Relaxed structures: GaSe

A second layer was laid on a sheet of GaSe, in different stackings. The atoms and the in-plane lattice relaxed, and the threefold axis kept the layers from sliding.

A sheet of GaSe, two layers, parallel, Se over Ga, relaxed in PBE+D3(BJ) (VASP):
8
Lattice="3.7712 0 0 -1.8856 3.2659 0 0 0 25.6764" pbc="T T F"
Se 1.886 1.089 6.455
Ga 0 0 7.639
Ga 0 0 10.085
Se 1.886 1.089 11.266
Se 0 0 14.411
Ga 0 2.177 15.591
Ga 0 2.177 18.037
Se 0 0 19.221
